Computed properties of K2NaBiF6 (P4/mmm)

K2NaBiF6 was modelled from Cs2NaBiF6 (P4/mmm; itself made from CsCaF3 by substitution) by replacing Cs by K.

Method
PBEsol: plane-wave DFT (GPAW), gave the structure
HSE06@PBE: hybrid DFT (GPAW), at the PBEsol geometry
PET-MAD-S 1.6: machine-learned potential, relaxed for itself
mBJ: DFT with a model potential (VASP), at the PBEsol geometry

Computing times, on virtual CPUs of a shared server
Method | k-points | One run
PBEsol (GPAW) | 6×6×3 | 1.7 min on 2 CPUs
mBJ (VASP) | 6×6×3 | not given
HSE06@PBE (GPAW) | 3×3×2 | 86 s on 2 CPUs
PET-MAD-S 1.6 | n/a | under 1 s on 1 CPU
One run is the wall time to compute the 10-atom cell from scratch, at fixed geometry with those k-points, plus any analysis of its bands, orbitals and charges, which differs between methods.

A machine-learned potential finds that this structure, once disturbed, distorts and gains at least 22 meV per atom. Spin-orbit coupling is left out of the properties listed below, though the crystal holds Bi.

Properties
Band gap (eV): PBEsol gives 3.24, HSE06@PBE gives 4.50, mBJ gives 4.72
Formation energy (eV/atom): PBEsol gives −2.556, PET-MAD-S 1.6 gives −2.783
Volume per atom (Å³): PBEsol gives 18.71, PET-MAD-S 1.6 gives 18.40
Highest TO phonon at Γ (cm⁻¹): PBEsol gives 437, PET-MAD-S 1.6 gives 448

In PBEsol the gap is direct; the valence edge is mainly F p and Bi s; the conduction edge is mainly Bi p.

Stability
At 0 K, PBEsol finds it unstable, with imaginary vibration at the zone centre (down to 86i cm⁻¹).

Structure
Tetragonal, P4/mmm (No. 123), with a = 4.492 Å, c = 9.274 Å
F 2h (1/2, 1/2, 0.238), 2f (0, 1/2, 0), 2e (0, 1/2, 1/2)
Na 1d (1/2, 1/2, 1/2)
K 2g (0, 0, 0.333)
Bi 1c (1/2, 1/2, 0)

K has 4 F at 2.73 Å; Na has 6 F at 2.25 to 2.43 Å; Bi has 6 F at 2.21 to 2.25 Å.